Computed properties of Ru5NiAl6 (Cmmm)

Ru5NiAl6 was built from Ru5RhAl6 (Cmmm) by replacing Rh by Ni.

Method
r2SCAN: meta-GGA DFT (VASP), gave the structure
PBEsol: plane-wave DFT (Quantum ESPRESSO), relaxed for itself
PET-OMat-S: machine-learned potential, relaxed for itself

Computing times, on virtual CPUs of a shared Intel Xeon server
Method | k-points | One run
r2SCAN (VASP) | 8×8×6 | not given
PBEsol (Quantum ESPRESSO) | 8×8×6 | 4 min on 8 CPUs
PET-OMat-S | n/a | under 1 s on 1 CPU
One run is the wall time to compute the 12-atom cell from scratch, at fixed geometry with those k-points, plus any analysis of its bands, orbitals and charges, which differs between methods.

The properties listed below are for a state with no moment on Ni. The density of states is a broadened average over interpolated bands, and can be 20% or more from the value at the Fermi level itself.

Structure
The crystal is orthorhombic (Cmmm). Its primitive cell in fractional coordinates:
a, b, c = 6.607, 6.607, 5.97 Å; α, β, γ = 90°, 90°, 143.12°
Al 0.5 0.5 0.2504
Al 0.5 0.5 0.7496
Al 0.8322 0.1678 0.2503
Al 0.1678 0.8322 0.7497
Al 0.1678 0.8322 0.2503
Al 0.8322 0.1678 0.7497
Ru 0 0 0
Ru 0.6648 0.3352 0
Ru 0.3352 0.6648 0
Ru 0.6632 0.3368 0.5
Ru 0.3368 0.6632 0.5
Ni 0 0 0.5

Stability
At 0 K, PET-OMat-S finds no imaginary vibration at the zone centre.

Properties
Formation energy (eV/atom): r2SCAN gives −0.752, PBEsol gives −0.654, PET-OMat-S gives −0.663
Volume per atom (Å³): r2SCAN gives 13.03, PBEsol gives 12.95, PET-OMat-S gives 13.32
Bulk modulus (GPa): PET-OMat-S gives 188
Density of states within 0.4 eV of E_F (states/eV per atom): r2SCAN gives 0.57, PBEsol gives 0.61

It has no band gap in r2SCAN, and the states at the Fermi level are mainly Ru d.